Relaxed structures: Sr2Ag3GaAl4

One point defect at a time was put into Sr2Ag3GaAl4: Ag vacancy (4-fold site); Ga interstitial; Ar interstitial. The perfect cell has 30 atoms. Its lattice was held, and the atoms relaxed.

A neutral Ag vacancy (4-fold site) in Sr2Ag3GaAl4 (P-4m2), 30-atom cell, relaxed in r2SCAN:
{"group": "C222", "cell": {"a": 6.285, "b": 18.854, "c": 11.011}, "sites": [["Ag", "4g", 0, 0.323, 0], ["Ag", "4k", 0.25, 0.25, 0.3839], ["Ag", "8l", 0.2485, 0.0795, 0.6428], ["Al", "2c", 0, 0.5, 0.5], ["Al", "2d", 0, 0, 0.5], ["Al", "4h", 0, 0.1577, 0.5], ["Al", "4h", 0, 0.3429, 0.5], ["Al", "4k", 0.25, 0.25, 0.1433], ["Al", "8l", 0.2462, 0.4133, 0.8833], ["Ga", "2b", 0, 0.5, 0], ["Ga", "4g", 0, 0.1719, 0], ["Sr", "4k", 0.25, 0.25, 0.7419], ["Sr", "8l", 0.2496, 0.4179, 0.2388]]}

A neutral Ag vacancy (4-fold site) in Sr2Ag3GaAl4 (P-4m2), 30-atom cell, relaxed in PBEsol:
{"group": "C222", "cell": {"a": 6.221, "b": 18.662, "c": 10.954}, "sites": [["Ag", "4g", 0, 0.325, 0], ["Ag", "4k", 0.25, 0.25, 0.3818], ["Ag", "8l", 0.2476, 0.0798, 0.6427], ["Al", "2c", 0, 0.5, 0.5], ["Al", "2d", 0, 0, 0.5], ["Al", "4h", 0, 0.159, 0.5], ["Al", "4h", 0, 0.3415, 0.5], ["Al", "4k", 0.25, 0.25, 0.1441], ["Al", "8l", 0.2465, 0.0849, 0.8826], ["Ga", "2b", 0, 0.5, 0], ["Ga", "4g", 0, 0.173, 0], ["Sr", "4k", 0.25, 0.25, 0.7434], ["Sr", "8l", 0.2465, 0.4175, 0.24]]}

A neutral Ar interstitial in Sr2Ag3GaAl4 (P-4m2), 30-atom cell, relaxed in r2SCAN:
31
Lattice="4.444 4.444 0 -8.888 4.444 0 0 0 11.0108" pbc="T T T"
Ag -4.317 8.508 0.065
Ga 2.348 2.394 0.207
Ag 0.308 4.51 0.169
Al -2.043 4.351 1.321
Al -6.607 4.523 1.41
Al 2.531 4.683 1.567
Sr -4.465 2.271 2.677
Sr -4.311 6.564 2.668
Sr 0.28 2.358 2.874
Ag -2.194 4.448 3.916
Ag -6.551 4.362 4.012
Ag 2.365 4.537 4.141
Al -2.543 2.337 5.417
Al -0.008 4.701 5.361
Al -6.328 6.605 5.374
Al -4.278 8.476 5.402
Al -4.379 4.432 5.507
Al -2.224 6.57 5.51
Ag -0.046 2.083 5.76
Ag -0.082 6.662 7.02
Ag -4.398 6.552 7.064
Sr 2.597 4.799 8.204
Ar 0.565 2.831 8.312
Sr -6.698 4.398 8.276
Sr -2.276 4.366 8.307
Al -4.546 6.511 9.545
Al -0.246 6.574 9.508
Al -0.269 2.032 10.885
Ga -2.672 2.229 10.943
Ag -4.375 4.337 10.984
Ga -2.316 6.653 11.007

A neutral Ar interstitial in Sr2Ag3GaAl4 (P-4m2), 30-atom cell, relaxed in PBEsol:
31
Lattice="4.3987 4.3987 0 -8.7974 4.3987 0 0 0 10.9543" pbc="T T T"
Ga -2.29 6.58 0.012
Ag -4.287 8.411 0.055
Ga 2.344 2.367 0.202
Ag 0.289 4.485 0.16
Al -2.031 4.314 1.343
Al -6.551 4.474 1.414
Al 2.492 4.634 1.576
Sr -4.416 2.244 2.671
Sr -4.276 6.5 2.665
Sr 0.26 2.333 2.848
Ag -2.181 4.408 3.903
Ag -6.49 4.316 3.977
Ag 2.34 4.491 4.12
Al -0.006 4.63 5.341
Al -6.291 6.538 5.348
Al -2.515 2.315 5.385
Al -4.233 8.396 5.37
Al -4.352 4.378 5.476
Al -2.19 6.509 5.476
Ag -0.054 2.059 5.754
Ag -4.35 6.478 7.013
Ag -0.078 6.592 6.985
Sr -6.638 4.349 8.232
Sr 2.587 4.771 8.159
Ar 0.604 2.803 8.28
Sr -2.24 4.311 8.259
Al -0.244 6.513 9.446
Al -4.484 6.427 9.471
Al -0.234 2.02 10.796
Ga -2.637 2.221 10.895
Ag -4.342 4.297 10.936
